Orthorhombic Pt4Se3SO16 from first principles

This crystal was built from NiSeO4 (Cmcm) by replacing Ni by Pt, then replacing 25% of the Se by S in an ordered pattern.

How was it computed?
The geometry is from HSE06 (our DFT code, 420 eV cutoff) under symmetry constraints. Values from r2SCAN (our DFT code) follow a separate relaxation.

Computing times, on virtual CPUs of a shared AMD EPYC server
Method | k-points | One run
HSE06 (our DFT code) | 4×4×4 | 3.5 min on 6 CPUs
r2SCAN (our DFT code) | 4×4×4 | 2.5 min on 1 CPU
r2SCAN+D3(BJ) (our DFT code) | 4×4×4 | 1.7 min on 1 CPU
mBEEF (VASP) | 4×4×4 | not given
PBE0-1/3 (our DFT code) | 3×3×3 | 4.7 min on 2 CPUs
One run is the wall time to compute the 24-atom cell from scratch, at fixed geometry with those k-points, plus any analysis of its bands, orbitals and charges, which differs between methods. Semilocal runs correct the energies, forces and stresses of PBE0-1/3 (our DFT code) for a coarse k-mesh, and a single run's time leaves them out.

A machine-learned potential finds that this structure, once disturbed, distorts and gains at least 10 meV per atom. Spin-orbit coupling is left out of the properties listed below, though the crystal holds Pt. The formation energy's elemental references include the S8 molecule.

What does the calculation predict?
Band gap (eV): HSE06 gives 1.60, r2SCAN gives 0.42
Formation energy (eV/atom): HSE06 gives −0.478, r2SCAN gives −0.589
Volume per atom (Å³): HSE06 gives 11.88, r2SCAN gives 11.93
Harmonic-mean electron mass (m_e): r2SCAN gives 0.536

In HSE06 the gap is direct in this ordered cell. PBE0-1/3 typically makes a semiconductor's gap 1.1 eV too wide. The hybrid PBE0-1/3 in our DFT code disagrees on the band gap, giving 3.18 eV. The machine-learned potential SevenNet-0 disagrees on the volume per atom, giving 13.39 Å³.

What is known of its stability?
At 0 K, the machine-learned potential SevenNet-0 finds it unstable, with imaginary vibration at the zone centre (down to 195i cm⁻¹).

Where are the atoms?
data_Pt4Se3SO16
_symmetry_space_group_name_H-M 'Imm2'
_symmetry_Int_Tables_number 44
_cell_length_a 6.495
_cell_length_b 12.66
_cell_length_c 6.933
_cell_angle_alpha 90
_cell_angle_beta 90
_cell_angle_gamma 90
loop_
_atom_site_label
_atom_site_fract_x
_atom_site_fract_y
_atom_site_fract_z
O1 0 0.0974 0.2884
O2 0 0.393 0.2842
O3 0 0.1425 0.719
O4 0 0.3571 0.7133
O5 0.3128 0 0.4582
O6 0.1866 0 0.9603
O7 0.1863 0.2497 0.0422
Pt1 0 0.3757 0.9992
Pt2 0 0.1246 0.0003
S1 0 0 0.4106
Se1 0 0.5 0.4276
Se2 0 0.2486 0.5736